Relaxed structures: Ba5AuAg4

Films of Ba5AuAg4 with (110) faces were cut to different thicknesses. Each has the bulk's composition, and bare surfaces. The in-plane lattice was held at the bulk's, and all atoms relaxed.

Ba5AuAg4 (P4/mmm), relaxed in r2SCAN+rVV10:
{"group": "P4/mmm", "cell": {"a": 4.03, "c": 20.002}, "sites": [["Ag", "2h", 0.5, 0.5, 0.101], ["Ag", "2h", 0.5, 0.5, 0.3019], ["Au", "1d", 0.5, 0.5, 0.5], ["Ba", "1a", 0, 0, 0], ["Ba", "2g", 0, 0, 0.2016], ["Ba", "2g", 0, 0, 0.4045]]}

The (110) surface of Ba5AuAg4 (P4/mmm), 5.6 Å film, relaxed in r2SCAN:
20
Lattice="20.2319 0 0 0 5.759 0 0 0 15.825" pbc="T T F"
Ba 0 2.879 6.334
Ba 4.069 2.879 6.314
Ba 16.163 2.879 6.314
Ba 8.172 2.879 6.397
Ba 12.06 2.879 6.397
Ag 6.063 0 6.943
Au 10.116 0 6.883
Ag 14.169 0 6.943
Ag 2.047 0 6.95
Ag 18.185 0 6.95
Ag 2.047 2.879 8.875
Ag 6.063 2.879 8.882
Au 10.116 2.879 8.942
Ag 14.169 2.879 8.882
Ag 18.185 2.879 8.875
Ba 8.172 0 9.428
Ba 12.06 0 9.428
Ba 0 0 9.491
Ba 4.069 0 9.511
Ba 16.163 0 9.511

The (110) surface of Ba5AuAg4 (P4/mmm), 5.6 Å film, relaxed in PBEsol:
20
Lattice="19.7743 0 0 0 5.65 0 0 0 15.825" pbc="T T F"
Ba 3.97 2.825 6.311
Ba 15.804 2.825 6.311
Ba 0 2.825 6.35
Ba 7.981 2.825 6.402
Ba 11.794 2.825 6.402
Au 9.887 0 6.93
Ag 2.014 0 6.986
Ag 5.907 0 6.984
Ag 13.868 0 6.984
Ag 17.761 0 6.986
Ag 2.014 2.825 8.839
Ag 5.907 2.825 8.841
Ag 13.868 2.825 8.841
Ag 17.761 2.825 8.839
Au 9.887 2.825 8.895
Ba 7.981 0 9.423
Ba 11.794 0 9.423
Ba 0 0 9.475
Ba 3.97 0 9.514
Ba 15.804 0 9.514

The (110) surface of Ba5AuAg4 (P4/mmm), 5.6 Å film, relaxed in r2SCAN+rVV10:
20
Lattice="20.0057 0 0 0 5.6992 0 0 0 15.825" pbc="T T F"
Ba 0 2.85 6.314
Ba 4.023 2.85 6.285
Ba 15.983 2.85 6.285
Ba 8.079 2.85 6.375
Ba 11.926 2.85 6.375
Au 10.003 0 6.909
Ag 2.03 0 6.985
Ag 5.989 0 6.978
Ag 14.016 0 6.978
Ag 17.975 0 6.985
Ag 2.03 2.85 8.84
Ag 5.989 2.85 8.847
Ag 14.016 2.85 8.847
Ag 17.975 2.85 8.84
Au 10.003 2.85 8.916
Ba 8.079 0 9.45
Ba 11.926 0 9.45
Ba 0 0 9.511
Ba 4.023 0 9.54
Ba 15.983 0 9.54

The (110) surface of Ba5AuAg4 (P4/mmm), 8.5 Å film, relaxed in r2SCAN:
30
Lattice="20.2319 0 0 0 5.759 0 0 0 18.65" pbc="T T F"
Ba 0 2.879 6.387
Ba 4.072 2.879 6.387
Ba 16.16 2.879 6.387
Ba 8.174 2.879 6.473
Ba 12.058 2.879 6.473
Ag 2.038 0 6.631
Ag 18.194 0 6.631
Ag 6.09 0 6.657
Au 10.116 0 6.664
Ag 14.142 0 6.657
Ba 0 0 9.325
Ba 4.055 0 9.325
Ba 8.18 0 9.325
Ba 12.052 0 9.325
Ba 16.177 0 9.325
Ag 2.039 2.879 9.325
Ag 6.062 2.879 9.325
Au 10.116 2.879 9.325
Ag 14.17 2.879 9.325
Ag 18.193 2.879 9.325
Ag 2.038 0 12.019
Ag 6.09 0 11.993
Au 10.116 0 11.986
Ag 14.142 0 11.993
Ag 18.194 0 12.019
Ba 8.174 2.879 12.177
Ba 12.058 2.879 12.177
Ba 0 2.879 12.263
Ba 4.072 2.879 12.263
Ba 16.16 2.879 12.263

The (110) surface of Ba5AuAg4 (P4/mmm), 8.5 Å film, relaxed in PBEsol:
30
Lattice="19.7743 0 0 0 5.65 0 0 0 18.65" pbc="T T F"
Ba 0 2.825 6.447
Ba 3.977 2.825 6.443
Ba 15.797 2.825 6.443
Ba 7.987 2.825 6.518
Ba 11.788 2.825 6.518
Ag 1.994 0 6.677
Ag 5.946 0 6.702
Au 9.887 0 6.712
Ag 13.828 0 6.702
Ag 17.78 0 6.677
Ba 0 0 9.325
Ba 3.961 0 9.325
Ba 7.991 0 9.325
Ba 11.784 0 9.325
Ba 15.814 0 9.325
Ag 1.993 2.825 9.325
Ag 5.924 2.825 9.325
Au 9.887 2.825 9.325
Ag 13.85 2.825 9.325
Ag 17.781 2.825 9.325
Ag 5.946 0 11.948
Au 9.887 0 11.938
Ag 13.828 0 11.948
Ag 1.994 0 11.973
Ag 17.78 0 11.973
Ba 7.987 2.825 12.132
Ba 11.788 2.825 12.132
Ba 0 2.825 12.203
Ba 3.977 2.825 12.207
Ba 15.797 2.825 12.207

The (110) surface of Ba5AuAg4 (P4/mmm), 8.5 Å film, relaxed in r2SCAN+rVV10:
30
Lattice="20.0057 0 0 0 5.6992 0 0 0 18.65" pbc="T T F"
Ba 0 2.85 6.387
Ba 4.026 2.85 6.388
Ba 15.98 2.85 6.388
Ba 8.082 2.85 6.47
Ba 11.924 2.85 6.47
Ag 2.013 0 6.658
Ag 6.026 0 6.682
Au 10.003 0 6.684
Ag 13.98 0 6.682
Ag 17.993 0 6.658
Ba 0 0 9.325
Ba 4.01 0 9.325
Ba 8.085 0 9.325
Ba 11.921 0 9.325
Ba 15.995 0 9.325
Ag 2.015 2.85 9.325
Ag 5.999 2.85 9.325
Au 10.003 2.85 9.325
Ag 14.007 2.85 9.325
Ag 17.991 2.85 9.325
Ag 2.013 0 11.992
Ag 6.026 0 11.968
Au 10.003 0 11.966
Ag 13.98 0 11.968
Ag 17.993 0 11.992
Ba 8.082 2.85 12.18
Ba 11.924 2.85 12.18
Ba 0 2.85 12.263
Ba 4.026 2.85 12.262
Ba 15.98 2.85 12.262

The (110) surface of Ba5AuAg4 (P4/mmm), 11.3 Å film, relaxed in r2SCAN:
40
Lattice="20.2319 0 0 0 5.759 0 0 0 21.475" pbc="T T F"
Ba 0 2.879 6.267
Ba 4.082 2.879 6.257
Ba 16.15 2.879 6.257
Ba 8.186 2.879 6.391
Ba 12.046 2.879 6.391
Ag 2.043 0 6.719
Ag 6.098 0 6.734
Au 10.116 0 6.706
Ag 14.133 0 6.734
Ag 18.189 0 6.719
Ag 2.045 2.879 8.992
Ag 6.061 2.879 9.026
Ag 14.171 2.879 9.026
Ag 18.187 2.879 8.992
Au 10.116 2.879 9.145
Ba 0 0 9.351
Ba 4.067 0 9.355
Ba 8.179 0 9.356
Ba 12.053 0 9.356
Ba 16.165 0 9.355
Ba 0 2.879 12.124
Ba 4.067 2.879 12.12
Ba 8.179 2.879 12.119
Ba 12.053 2.879 12.119
Ba 16.165 2.879 12.12
Au 10.116 0 12.33
Ag 6.061 0 12.449
Ag 14.171 0 12.449
Ag 2.045 0 12.483
Ag 18.187 0 12.483
Ag 6.098 2.879 14.741
Ag 14.133 2.879 14.741
Ag 2.043 2.879 14.756
Au 10.116 2.879 14.769
Ag 18.189 2.879 14.756
Ba 8.186 0 15.084
Ba 12.046 0 15.084
Ba 0 0 15.208
Ba 4.082 0 15.218
Ba 16.15 0 15.218

The (110) surface of Ba5AuAg4 (P4/mmm), 11.3 Å film, relaxed in PBEsol:
40
Lattice="19.7743 0 0 0 5.65 0 0 0 21.475" pbc="T T F"
Ba 0 2.825 6.336
Ba 3.988 2.825 6.322
Ba 15.787 2.825 6.322
Ba 7.999 2.825 6.445
Ba 11.775 2.825 6.445
Ag 2 0 6.837
Ag 5.95 0 6.841
Au 9.887 0 6.806
Ag 13.825 0 6.841
Ag 17.774 0 6.837
Ag 2.002 2.825 8.987
Ag 5.921 2.825 9.023
Ag 13.853 2.825 9.023
Ag 17.772 2.825 8.987
Au 9.887 2.825 9.137
Ba 0 0 9.409
Ba 3.974 0 9.416
Ba 7.991 0 9.401
Ba 11.783 0 9.401
Ba 15.8 0 9.416
Ba 0 2.825 12.066
Ba 3.974 2.825 12.059
Ba 7.991 2.825 12.074
Ba 11.783 2.825 12.074
Ba 15.8 2.825 12.059
Au 9.887 0 12.338
Ag 2.002 0 12.488
Ag 5.921 0 12.452
Ag 13.853 0 12.452
Ag 17.772 0 12.488
Ag 2 2.825 14.638
Ag 5.95 2.825 14.634
Ag 13.825 2.825 14.634
Ag 17.774 2.825 14.638
Au 9.887 2.825 14.669
Ba 7.999 0 15.03
Ba 11.775 0 15.03
Ba 0 0 15.139
Ba 3.988 0 15.153
Ba 15.787 0 15.153

The (110) surface of Ba5AuAg4 (P4/mmm), 11.3 Å film, relaxed in r2SCAN+rVV10:
40
Lattice="20.0057 0 0 0 5.6992 0 0 0 21.475" pbc="T T F"
Ba 0 2.85 6.28
Ba 4.036 2.85 6.269
Ba 15.969 2.85 6.269
Ba 8.093 2.85 6.398
Ba 11.912 2.85 6.398
Ag 2.02 0 6.788
Ag 6.029 0 6.798
Au 10.003 0 6.761
Ag 13.977 0 6.798
Ag 17.986 0 6.788
Ag 2.021 2.85 8.987
Ag 5.998 2.85 9.022
Ag 14.008 2.85 9.022
Ag 17.984 2.85 8.987
Au 10.003 2.85 9.146
Ba 0 0 9.394
Ba 4.022 0 9.399
Ba 8.085 0 9.391
Ba 11.921 0 9.391
Ba 15.984 0 9.399
Ba 0 2.85 12.081
Ba 4.022 2.85 12.076
Ba 8.085 2.85 12.084
Ba 11.921 2.85 12.084
Ba 15.984 2.85 12.076
Au 10.003 0 12.329
Ag 2.021 0 12.488
Ag 5.998 0 12.453
Ag 14.008 0 12.453
Ag 17.984 0 12.488
Ag 2.02 2.85 14.687
Ag 6.029 2.85 14.677
Au 10.003 2.85 14.714
Ag 13.977 2.85 14.677
Ag 17.986 2.85 14.687
Ba 8.093 0 15.077
Ba 11.912 0 15.077
Ba 0 0 15.195
Ba 4.036 0 15.206
Ba 15.969 0 15.206
